Relaxed structures: Co2Ni3Pt5Cu6

The Pt and Ni atoms of Co2Ni3Pt5Cu6 were arranged in different patterns on the sites that they share. All patterns used one cell of 16 atoms with 8 of these sites, and the atoms and the lattice relaxed.

Co2Ni3Pt5Cu6 (P1), P1 order with 59% unlike pairs, spin-polarized, relaxed in r2SCAN:
16
Lattice="-4.3435 1.3446 0.0756 -0.0093 5.3473 0.0107 1.7243 2.653 -8.7602" pbc="T T T"
Cu -2.572 3.988 -8.634
Cu -2.577 6.68 -8.643
Cu -0.7 5.329 -7.558
Cu -0.697 7.994 -7.52
Cu 1.276 4.016 -6.685
Cu 1.273 6.655 -6.666
Co -1.14 4.037 -5.442
Co -1.182 6.633 -5.422
Pt 0.862 2.677 -4.528
Pt 0.806 5.337 -4.461
Pt -1.465 2.672 -3.239
Ni -1.502 5.348 -3.221
Ni -3.899 2.649 -2.095
Ni -3.89 5.376 -2.101
Pt -1.939 1.322 -0.97
Pt -1.953 4.023 -0.971

Co2Ni3Pt5Cu6 (P1), P1 order with 59% unlike pairs, spin-polarized, relaxed in PBEsol:
16
Lattice="-4.3137 1.3217 0.0701 -0.0006 5.2846 0.0023 1.712 2.6383 -8.6989" pbc="T T T"
Cu -2.544 3.954 -8.588
Cu -2.544 6.61 -8.602
Cu -0.682 5.287 -7.497
Cu -0.673 7.92 -7.463
Cu 1.28 3.978 -6.627
Cu 1.287 6.585 -6.614
Co -1.143 3.998 -5.415
Co -1.156 6.561 -5.397
Pt 0.845 2.651 -4.489
Pt 0.791 5.274 -4.422
Pt -1.473 2.64 -3.239
Ni -1.513 5.281 -3.229
Ni -3.873 2.623 -2.086
Ni -3.864 5.304 -2.097
Pt -1.921 1.31 -0.968
Pt -1.924 3.978 -0.975

Co2Ni3Pt5Cu6 (P1), P1 order with 62% unlike pairs, spin-polarized, relaxed in r2SCAN:
16
Lattice="-4.3199 1.2655 0.0251 0.0579 5.2679 -0.0238 1.6692 2.6946 -8.8861" pbc="T T T"
Cu -2.597 3.985 -8.763
Cu -2.556 6.622 -8.792
Cu -0.67 5.359 -7.685
Cu -0.636 7.956 -7.694
Cu 1.262 4.062 -6.732
Cu -3 7.899 -6.719
Co -1.147 4.024 -5.592
Co -1.103 6.621 -5.565
Pt 0.781 2.705 -4.603
Ni 0.87 5.344 -4.61
Ni -1.534 2.668 -3.392
Pt -1.496 5.304 -3.431
Pt -3.871 2.648 -2.237
Ni -3.847 5.272 -2.227
Pt -1.935 1.319 -0.976
Pt -1.841 3.957 -1.043

Co2Ni3Pt5Cu6 (P1), P1 order with 62% unlike pairs, spin-polarized, relaxed in PBEsol:
16
Lattice="-4.2944 1.2761 0.0272 0.0335 5.2295 -0.0098 1.6428 2.6444 -8.7975" pbc="T T T"
Cu -2.594 3.943 -8.678
Cu -2.561 6.574 -8.705
Cu -0.691 5.29 -7.582
Cu -0.663 7.877 -7.592
Cu 1.245 4.011 -6.655
Cu -3.013 7.837 -6.626
Co -1.146 3.977 -5.513
Co -1.147 6.571 -5.502
Pt 0.764 2.668 -4.56
Ni 0.818 5.285 -4.551
Ni -1.543 2.647 -3.38
Pt -1.514 5.268 -3.385
Pt -3.855 2.639 -2.21
Ni -3.845 5.246 -2.204
Pt -1.921 1.321 -0.969
Pt -1.848 3.938 -1.026

Co2Ni3Pt5Cu6 (P1), P1 order with 47% unlike pairs, spin-polarized, relaxed in r2SCAN:
16
Lattice="-4.3466 1.3516 0.0749 -0.0289 5.3262 0.0212 1.7069 2.6216 -8.7755" pbc="T T T"
Cu -2.623 4.024 -8.614
Cu -2.64 6.658 -8.594
Cu -0.701 5.32 -7.655
Cu -0.721 7.99 -7.676
Cu 1.224 3.992 -6.692
Cu 1.217 6.673 -6.693
Co -1.197 3.994 -5.522
Co -1.179 6.709 -5.52
Pt 0.804 2.674 -4.511
Pt 0.841 5.354 -4.533
Ni -1.503 2.697 -3.231
Pt -1.528 5.358 -3.229
Pt -3.837 2.721 -1.993
Pt -3.905 5.364 -1.947
Ni -1.883 1.398 -0.983
Ni -1.903 4.024 -0.955

Co2Ni3Pt5Cu6 (P1), P1 order with 47% unlike pairs, spin-polarized, relaxed in PBEsol:
16
Lattice="-4.3129 1.322 0.0696 -0.0051 5.2865 0.0026 1.7077 2.6401 -8.7071" pbc="T T T"
Cu -2.583 4.013 -8.563
Cu -2.588 6.629 -8.551
Cu -0.667 5.318 -7.573
Cu -0.677 7.969 -7.603
Cu 1.256 6.655 -6.656
Cu 1.264 3.987 -6.645
Co -1.153 3.965 -5.461
Co -1.15 6.674 -5.474
Pt 0.805 2.67 -4.492
Pt 0.836 5.331 -4.531
Ni -1.5 2.677 -3.245
Pt -1.506 5.326 -3.233
Pt -3.8 2.688 -2.004
Pt -3.858 5.311 -1.965
Ni -1.87 1.377 -0.967
Ni -1.883 3.989 -0.952

Co2Ni3Pt5Cu6 (P1), P1 order with 41% unlike pairs, spin-polarized, relaxed in r2SCAN:
16
Lattice="-4.3639 1.3442 0.0956 -0.0184 5.3307 0.0176 1.7638 2.6333 -8.7354" pbc="T T T"
Cu -2.582 4.059 -8.597
Cu -2.573 6.637 -8.572
Cu -0.663 5.328 -7.606
Cu -0.688 8.005 -7.633
Cu 1.271 4.006 -6.695
Cu 1.261 6.681 -6.708
Co -1.18 4.007 -5.495
Co -1.156 6.713 -5.48
Pt 0.847 2.682 -4.532
Pt 0.854 5.352 -4.536
Pt -1.469 5.373 -3.161
Pt -1.509 2.688 -3.131
Ni -3.856 2.717 -1.96
Pt -3.838 5.371 -1.891
Ni -1.895 1.407 -0.936
Ni -1.898 4.006 -0.917

Co2Ni3Pt5Cu6 (P1), P1 order with 41% unlike pairs, spin-polarized, relaxed in PBEsol:
16
Lattice="-4.3353 1.3219 0.0891 -0.0033 5.292 0.001 1.7583 2.646 -8.654" pbc="T T T"
Cu -2.551 4.05 -8.536
Cu -2.536 6.607 -8.522
Cu -0.641 5.322 -7.52
Cu -0.66 7.982 -7.545
Cu 1.289 6.658 -6.656
Cu 1.296 3.998 -6.632
Co -1.146 3.99 -5.432
Co -1.139 6.665 -5.437
Pt 0.833 2.677 -4.493
Pt 0.843 5.332 -4.509
Pt -1.462 5.34 -3.16
Pt -1.51 2.674 -3.13
Ni -3.828 2.685 -1.975
Pt -3.807 5.322 -1.912
Ni -1.884 1.388 -0.925
Ni -1.88 3.98 -0.91
